Relaxed structures: Zr2InSe4

In Zr2InSe4, every In atom was replaced by Ga or Y. Each began in the structure of Zr2InSe4, and the atoms and the lattice relaxed within its symmetry.

Zr2InSe4 (P2/m), relaxed in PBEsol (VASP):
{"group": "P2/m", "cell": {"a": 6.416, "b": 3.69, "c": 7.987, "beta": 91.92}, "sites": [["In", "1a", 0, 0, 0], ["Se", "2m", 0.3255, 0, 0.2957], ["Se", "2n", 0.1756, 0.5, 0.706], ["Zr", "1c", 0, 0, 0.5], ["Zr", "1h", 0.5, 0.5, 0.5]]}

Zr2GaSe4 (P2/m), relaxed in PBEsol (VASP):
{"group": "P2/m", "cell": {"a": 6.396, "b": 3.684, "c": 7.502, "beta": 91.49}, "sites": [["Ga", "1a", 0, 0, 0], ["Se", "2m", 0.3271, 0, 0.282], ["Se", "2n", 0.1733, 0.5, 0.721], ["Zr", "1c", 0, 0, 0.5], ["Zr", "1h", 0.5, 0.5, 0.5]]}

Zr2YSe4 (P2/m), relaxed in PBEsol (VASP):
{"group": "P2/m", "cell": {"a": 6.373, "b": 3.726, "c": 6.978, "beta": 91.24}, "sites": [["Se", "2m", 0.3365, 0, 0.2612], ["Se", "2n", 0.1756, 0.5, 0.7442], ["Y", "1a", 0, 0, 0], ["Zr", "1c", 0, 0, 0.5], ["Zr", "1h", 0.5, 0.5, 0.5]]}
